Computed properties of Nb3Ta3Al2 (R32)

Nb3Ta3Al2 was built from Nb3Mo3Al2 (R32) by replacing Mo by Ta. Relaxed with PBEsol (GPAW) in place of PBEsol (VASP), this cell has proportions that differ by 2%, so its geometry is uncertain.

VASP relaxed the cell in PBEsol, with PBE PAW potentials (Al, Nb_sv, Ta_pv), a 450 eV cutoff, Gaussian smearing of 0.1 eV. A copy was also relaxed with the machine-learned potential PET-OMAD-S.

Computing times, on virtual CPUs of a shared server
Method | k-points | One run
PBEsol (VASP) | 8×8×8 | not given
r2SCAN (GPAW) | 8×8×8 | 2.6 min on 8 CPUs
PET-OMAD-S | n/a | under 1 s on 1 CPU
One run is the wall time to compute the 8-atom cell from scratch, at fixed geometry with those k-points, plus any analysis of its bands, orbitals and charges, which differs between methods.

The density of states is a broadened average over interpolated bands, and can be 20% or more from the value at the Fermi level itself.

Property | PBEsol | PET-OMAD-S
Formation energy (eV/atom) | −0.147 | −0.152
Volume per atom (Å³) | 17.04 | 17.06
Bulk modulus (GPa) | n/a | 154
Density of states at E_F (states/eV per atom) | 1.40 | n/a

It has no band gap in PBEsol, and the states at the Fermi level are mainly Nb d and Ta d. In GPAW, PBEsol gives a density of states at E_F of 1.23 states/eV per atom.

At 0 K, PET-OMAD-S finds no imaginary vibration in a supercell of 64 atoms.

The crystal is trigonal (R32). Its primitive cell in extended XYZ format, in Å:
8
Lattice="-3.6457 2.1049 2.9606 0 -4.2097 2.9606 3.6457 2.1049 2.9606" pbc="T T T"
Al 0 0 6.645
Al 0 0 2.237
Nb 0.926 -1.604 4.441
Nb -1.853 0 4.441
Nb 0.926 1.604 4.441
Ta -0.91 -2.633 2.961
Ta -1.826 2.105 2.961
Ta 2.736 0.529 2.961